Relaxed structures: Sc3Pd2Al3Si

One point defect at a time was put into Sc3Pd2Al3Si: Sc vacancy; Pd-on-Sc antisite. The perfect cell has 54 atoms. Its lattice was held, and the atoms relaxed.

Sc3Pd2Al3Si (P31m), relaxed in r2SCAN:
{"group": "P31m", "cell": {"a": 7.1, "c": 3.614}, "sites": [["Al", "3c", 0, 0.738, 0.5], ["Pd", "2b", "1/3", "2/3", 0.5001], ["Sc", "3c", 0, 0.3959, 0.9999], ["Si", "1a", 0, 0, 0.0001]]}

Sc3Pd2Al3Si (P31m), relaxed in PBEsol:
{"group": "P31m", "cell": {"a": 7.067, "c": 3.583}, "sites": [["Al", "3c", 0, 0.2644, 0.5], ["Pd", "2b", "1/3", "2/3", 0.5], ["Sc", "3c", 0, 0.6052, 0.0001], ["Si", "1a", 0, 0, 0.9998]]}

Sc3Pd2Al3Si (P31m), relaxed in r2SCAN+D3(BJ)-ATM:
{"group": "P31m", "cell": {"a": 7.076, "c": 3.596}, "sites": [["Al", "3c", 0, 0.7382, 0.5], ["Pd", "2b", "1/3", "2/3", 0.5], ["Sc", "3c", 0, 0.3959, 0.9999], ["Si", "1a", 0, 0, 0.0001]]}

A neutral Sc vacancy in Sc3Pd2Al3Si (P31m), 54-atom cell, relaxed in r2SCAN:
53
Lattice="7.1003 0 7.2278 -3.5501 6.149 7.2278 -3.5501 -6.149 7.2278" pbc="T T T"
Si -0.007 0.011 3.584
Al -0.912 -1.599 5.413
Al 1.841 -0.009 5.413
Al -0.923 1.599 5.426
Sc -2.135 -3.694 7.226
Sc 1.417 -2.454 7.227
Sc -2.806 -0.018 7.229
Si 0.003 -0.005 7.228
Sc 4.267 0.002 7.226
Sc 1.419 2.421 7.229
Sc -2.151 3.725 7.23
Pd 0.007 -4.101 9.033
Pd 3.548 -2.056 9.033
Al -0.918 -1.605 9.031
Al 1.849 -0.007 9.031
Al -0.929 1.608 9.035
Pd -3.556 2.045 9.027
Pd 0.007 4.102 9.027
Pd -3.512 -2.038 9.052
Pd 3.521 2.023 9.052
Sc -2.159 -3.704 10.843
Sc 1.407 -2.437 10.831
Sc -2.821 -0.007 10.834
Si 0.002 -0.004 10.848
Sc 4.287 0.018 10.843
Sc 1.417 2.44 10.834
Sc -2.146 3.717 10.835
Pd -0.033 -4.131 12.629
Pd 3.594 -2.037 12.629
Al -0.927 1.606 12.636
Pd -3.55 2.049 12.643
Pd 0.001 4.099 12.643
Al 2.563 -4.44 12.716
Pd -3.549 -2.051 12.678
Al -0.861 -1.63 12.679
Al 1.842 -0.069 12.679
Al -5.247 0.007 12.667
Pd 3.551 2.048 12.678
Al 2.618 4.548 12.667
Si -0.001 0.003 14.448
Si 3.526 -6.107 14.455
Sc -2.78 -0.009 14.456
Sc 1.398 2.403 14.456
Al 2.565 -4.443 16.2
Al -0.851 -1.62 16.236
Al 1.828 -0.073 16.236
Al -5.241 0.008 16.247
Al 2.613 4.543 16.247
Al -0.919 1.593 16.267
Sc 1.409 -2.44 18.086
Sc -2.8 0.015 18.075
Si -0.001 0.002 18.084
Sc 1.387 2.432 18.075

A neutral Sc vacancy in Sc3Pd2Al3Si (P31m), 54-atom cell, relaxed in PBEsol:
53
Lattice="7.0675 0 7.1661 -3.5337 6.1206 7.1661 -3.5337 -6.1206 7.1661" pbc="T T T"
Si -0.011 0.019 3.546
Al -0.917 -1.603 5.36
Al 1.847 -0.008 5.36
Al -0.928 1.607 5.379
Sc -2.117 -3.689 7.162
Sc 1.407 -2.437 7.164
Sc -2.782 -0.013 7.168
Si 0.004 -0.007 7.166
Sc 4.253 -0.011 7.162
Sc 1.402 2.403 7.168
Sc -2.144 3.713 7.171
Pd 0.008 -4.08 8.964
Pd -3.5 -2.028 8.955
Pd 3.529 -2.047 8.964
Al -0.921 -1.612 8.957
Al 1.857 -0.009 8.957
Al -0.932 1.615 8.963
Pd -3.542 2.033 8.955
Pd 3.506 2.017 8.955
Pd 0.011 4.084 8.955
Sc -2.158 -3.688 10.748
Sc 1.397 -2.42 10.746
Sc -2.801 -0.016 10.742
Sc 4.273 0.025 10.748
Sc 1.414 2.417 10.742
Sc -2.141 3.709 10.739
Si 0.004 -0.007 10.762
Pd -0.032 -4.11 12.533
Pd 3.576 -2.027 12.533
Al -0.933 1.615 12.522
Pd -3.532 2.04 12.525
Pd 0 4.079 12.525
Al 2.54 -4.4 12.631
Pd -3.532 -2.041 12.573
Al -0.867 -1.642 12.582
Al 1.856 -0.07 12.582
Al -5.205 0.004 12.554
Pd 3.534 2.038 12.573
Al 2.599 4.51 12.554
Si 3.515 -6.088 14.332
Sc -2.762 -0.003 14.333
Si -0.008 0.013 14.326
Sc 1.383 2.39 14.333
Al 2.541 -4.4 16.036
Al -0.857 -1.628 16.092
Al 1.839 -0.072 16.092
Al -5.196 0.008 16.113
Al -0.925 1.603 16.134
Al 2.591 4.504 16.113
Sc 1.4 -2.425 17.927
Sc -2.779 0.017 17.924
Si -0.001 0.002 17.931
Sc 1.375 2.415 17.924

A neutral Sc vacancy in Sc3Pd2Al3Si (P31m), 54-atom cell, relaxed in r2SCAN+D3(BJ)-ATM:
53
Lattice="7.0764 0 7.193 -3.5382 6.1283 7.193 -3.5382 -6.1283 7.193" pbc="T T T"
Si -0.007 0.013 3.566
Al -0.91 -1.592 5.386
Al 1.834 -0.007 5.386
Al -0.92 1.593 5.399
Sc -2.125 -3.685 7.19
Sc 1.412 -2.446 7.191
Sc -2.797 -0.015 7.195
Si 0.003 -0.005 7.193
Sc 4.253 -0.002 7.19
Sc 1.411 2.415 7.195
Sc -2.143 3.712 7.197
Pd 0.007 -4.086 8.991
Pd -3.506 -2.032 8.997
Pd 3.536 -2.049 8.991
Al -0.915 -1.599 8.987
Al 1.843 -0.007 8.987
Al -0.925 1.602 8.993
Pd -3.545 2.037 8.986
Pd 3.513 2.02 8.997
Pd 0.008 4.089 8.986
Sc -2.153 -3.689 10.79
Sc 1.403 -2.43 10.782
Sc -2.812 -0.011 10.781
Si 0.003 -0.006 10.796
Sc 4.271 0.02 10.79
Sc 1.415 2.43 10.781
Sc -2.139 3.706 10.782
Pd -0.03 -4.113 12.578
Pd -3.537 -2.044 12.618
Pd 3.577 -2.031 12.578
Al -0.857 -1.625 12.621
Al 1.836 -0.07 12.621
Al -5.23 0.005 12.605
Al -0.924 1.6 12.572
Pd -3.538 2.042 12.579
Pd 3.539 2.041 12.618
Pd 0.001 4.085 12.579
Al 2.611 4.532 12.605
Al 2.556 -4.427 12.661
Si 3.516 -6.09 14.386
Sc -2.771 -0.007 14.386
Si -0.002 0.004 14.379
Sc 1.392 2.397 14.386
Al 2.558 -4.43 16.117
Al -0.848 -1.613 16.156
Al 1.821 -0.073 16.156
Al -5.223 0.008 16.171
Al -0.916 1.587 16.189
Al 2.605 4.527 16.171
Sc 1.404 -2.432 17.996
Sc -2.791 0.017 17.989
Si -0.001 0.002 17.998
Sc 1.381 2.425 17.989

A neutral Pd-on-Sc antisite in Sc3Pd2Al3Si (P31m), 54-atom cell, relaxed in r2SCAN:
54
Lattice="7.1003 0 7.2278 -3.5501 6.149 7.2278 -3.5501 -6.149 7.2278" pbc="T T T"
Si -0.006 0.01 3.586
Al -0.914 -1.61 5.406
Al 1.851 -0.013 5.406
Al -0.919 1.591 5.439
Sc -2.092 -3.722 7.22
Sc 1.432 -2.48 7.233
Sc -2.805 -0.031 7.229
Si 0.016 -0.028 7.228
Sc 4.269 -0.049 7.22
Sc 1.429 2.413 7.229
Sc -2.147 3.719 7.239
Pd -3.513 -2.06 8.996
Al -0.914 -1.619 9.033
Al 1.859 -0.018 9.033
Al -0.917 1.589 9.038
Pd -3.551 2.026 9.028
Pd 3.541 2.012 8.996
Pd 0.021 4.088 9.028
Pd 0.011 -4.108 9.088
Pd 3.552 -2.063 9.088
Sc -2.182 -3.7 10.838
Sc -2.822 -0.043 10.834
Sc 4.296 0.039 10.838
Sc 1.448 2.423 10.834
Sc -2.142 3.709 10.833
Sc 1.407 -2.437 10.864
Si 0.017 -0.029 10.854
Pd -0.023 -4.148 12.642
Pd 3.604 -2.054 12.642
Al -0.926 1.604 12.6
Pd -3.542 2.036 12.608
Pd 0.007 4.085 12.608
Pd -3.542 -2.06 12.704
Al -0.879 -1.644 12.715
Al 1.863 -0.061 12.715
Al -5.248 -0.02 12.659
Pd 3.555 2.038 12.704
Al 2.642 4.535 12.659
Al 2.545 -4.408 12.785
Pd 1.151 -1.993 14.409
Si -0.066 0.115 14.449
Si 3.532 -6.117 14.453
Sc -2.803 0.023 14.464
Sc 1.382 2.439 14.464
Al 2.556 -4.426 16.131
Al -0.853 -1.639 16.193
Al 1.846 -0.08 16.193
Al -5.239 -0.009 16.262
Al -0.92 1.594 16.315
Al 2.627 4.533 16.262
Sc 1.422 -2.464 18.059
Sc -2.783 -0.008 18.083
Si 0.021 -0.036 18.069
Sc 1.398 2.406 18.083

A neutral Pd-on-Sc antisite in Sc3Pd2Al3Si (P31m), 54-atom cell, relaxed in PBEsol:
54
Lattice="7.0675 0 7.1661 -3.5337 6.1206 7.1661 -3.5337 -6.1206 7.1661" pbc="T T T"
Si -0.011 0.019 3.547
Al -0.916 -1.614 5.352
Al 1.856 -0.013 5.352
Al -0.924 1.601 5.391
Sc -2.077 -3.713 7.157
Sc 1.422 -2.463 7.171
Sc 4.254 -0.058 7.157
Sc -2.778 -0.026 7.168
Si 0.017 -0.03 7.166
Sc 1.412 2.393 7.168
Sc -2.142 3.71 7.18
Pd -3.498 -2.046 8.905
Pd 3.52 2.006 8.905
Pd 0.012 -4.087 9.019
Pd 3.533 -2.053 9.019
Al -0.916 -1.627 8.96
Al 1.867 -0.02 8.96
Al -0.921 1.596 8.966
Pd -3.535 2.016 8.954
Pd 0.022 4.07 8.954
Sc -2.182 -3.685 10.743
Sc -2.801 -0.048 10.743
Sc 4.282 0.047 10.743
Sc 1.442 2.401 10.743
Sc -2.137 3.701 10.738
Sc 1.396 -2.419 10.781
Si 0.017 -0.029 10.767
Pd -0.027 -4.127 12.538
Pd 3.587 -2.04 12.538
Al -5.205 -0.02 12.548
Al -0.931 1.612 12.493
Pd -3.524 2.027 12.493
Pd 0.006 4.066 12.493
Al 2.62 4.498 12.548
Pd -3.527 -2.05 12.6
Al -0.888 -1.653 12.61
Al 1.876 -0.057 12.61
Pd 3.539 2.03 12.6
Al 2.523 -4.37 12.689
Si 3.518 -6.094 14.33
Pd 1.164 -2.016 14.286
Sc -2.782 0.028 14.342
Si -0.061 0.105 14.327
Sc 1.367 2.424 14.342
Al 2.531 -4.383 15.972
Al -0.863 -1.645 16.056
Al 1.857 -0.075 16.056
Al -5.194 -0.006 16.127
Al 2.602 4.496 16.127
Al -0.926 1.603 16.179
Sc 1.413 -2.448 17.899
Sc -2.762 -0.007 17.931
Si 0.02 -0.034 17.918
Sc 1.388 2.389 17.931

A neutral Pd-on-Sc antisite in Sc3Pd2Al3Si (P31m), 54-atom cell, relaxed in r2SCAN+D3(BJ)-ATM:
54
Lattice="7.0764 0 7.193 -3.5382 6.1283 7.193 -3.5382 -6.1283 7.193" pbc="T T T"
Si -0.007 0.012 3.568
Al -0.911 -1.603 5.379
Al 1.843 -0.013 5.379
Al -0.915 1.585 5.413
Sc -2.084 -3.71 7.185
Sc 1.427 -2.472 7.198
Sc -2.795 -0.03 7.194
Si 0.016 -0.028 7.193
Sc 4.255 -0.05 7.185
Sc 1.423 2.406 7.194
Sc -2.14 3.706 7.205
Pd -3.503 -2.053 8.949
Pd 3.53 2.007 8.949
Pd 0.011 -4.093 9.045
Pd 3.54 -2.056 9.045
Al -0.911 -1.613 8.99
Al 1.852 -0.018 8.99
Al -0.914 1.582 8.996
Pd -3.54 2.019 8.985
Pd 0.021 4.075 8.985
Sc -2.175 -3.687 10.786
Sc 1.402 -2.429 10.814
Sc -2.813 -0.044 10.782
Si 0.017 -0.029 10.802
Sc 4.281 0.04 10.786
Sc 1.444 2.414 10.782
Sc -2.135 3.698 10.78
Al -0.923 1.598 12.538
Pd -3.529 2.03 12.546
Pd 0.007 4.072 12.546
Pd -0.022 -4.133 12.582
Pd -3.531 -2.052 12.644
Pd 3.59 -2.047 12.582
Al -5.231 -0.02 12.598
Pd 3.543 2.031 12.644
Al 2.633 4.52 12.598
Al 2.54 -4.399 12.721
Al -0.877 -1.637 12.654
Al 1.856 -0.059 12.654
Pd 1.153 -1.998 14.34
Si 3.521 -6.098 14.384
Sc -2.793 0.024 14.394
Si -0.065 0.112 14.379
Sc 1.376 2.431 14.394
Al 2.549 -4.415 16.054
Al -0.852 -1.631 16.116
Al 1.838 -0.078 16.116
Al -5.222 -0.008 16.184
Al -0.917 1.588 16.238
Al 2.618 4.518 16.184
Sc 1.417 -2.455 17.971
Sc -2.774 -0.008 17.996
Si 0.02 -0.035 17.983
Sc 1.394 2.398 17.996
